Crystal record: Zr3Ti2TaN6 (C2/m)

The starting structure is a calculated one from the Alexandria database (agm004623552).

How was it computed?
Structure relaxed by r2SCAN in our DFT code. Also run on that structure: the hybrid HSE06 (our DFT code). Relaxed separately: PBEsol (our DFT code) and the machine-learned potential PET-OMAD-S.

Computing times, on virtual CPUs of a shared Intel Xeon server
Method | k-points | One run
r2SCAN (our DFT code) | 7×7×6 | 2.2 min on 1 CPU
r2SCAN (VASP) | 7×7×6 | not given
PBEsol (our DFT code) | 7×7×6 | 94 s on 1 CPU
r2SCAN+SOC (our DFT code) | 7×7×6 | 2.5 min on 2 CPUs
HSE06 (our DFT code) | 7×7×6 | 91 s on 6 CPUs
HISS (our DFT code) | 7×7×6 | 96 s on 6 CPUs
PET-OMAD-S | n/a | under 1 s on 1 CPU
One run is the wall time to compute the 12-atom cell from scratch, at fixed geometry with those k-points, plus any analysis of its bands, orbitals and charges, which differs between methods.

HSE06 tends to make a metal's bands too wide and its moments too large, so a GGA is often nearer to measurement. The density of states is a broadened average over interpolated bands, and can be 20% or more from the value at the Fermi level itself.

Where are the atoms?
data_Zr3Ti2TaN6
_symmetry_space_group_name_H-M 'C2/m'
_symmetry_Int_Tables_number 12
_cell_length_a 5.444
_cell_length_b 9.429
_cell_length_c 5.429
_cell_angle_alpha 90
_cell_angle_beta 109.45
_cell_angle_gamma 90
loop_
_atom_site_label
_atom_site_fract_x
_atom_site_fract_y
_atom_site_fract_z
N1 0.2425 0 0.7349
N2 0.2543 0.168 0.2671
Ti1 0 0.1659 0.5
Zr1 0 0 0
Zr2 0 0.3318 0
Ta1 0 0.5 0.5

What is known of its stability?
At 0 K, PBEsol finds no imaginary vibration at the zone centre.

What does the calculation predict?
Formation energy (eV/atom): r2SCAN gives −1.772, PBEsol gives −1.775, PET-OMAD-S gives −1.816
Volume per atom (Å³): r2SCAN gives 10.95, PBEsol gives 10.73, PET-OMAD-S gives 10.73
Bulk modulus (GPa): PBEsol gives 289, PET-OMAD-S gives 252
Density of states within 0.4 eV of E_F (states/eV per atom): r2SCAN gives 0.39, HSE06 gives 0.34, PBEsol gives 0.39
Shear modulus (GPa): PBEsol gives 172, PET-OMAD-S gives 125
Debye temperature from elasticity (K): PBEsol gives 688, PET-OMAD-S gives 588
Highest phonon at Γ (cm⁻¹): PBEsol gives 569, PET-OMAD-S gives 572

It has no band gap in r2SCAN, and the states at the Fermi level are mainly Ti d and Zr d. It has none in HSE06 or HISS either.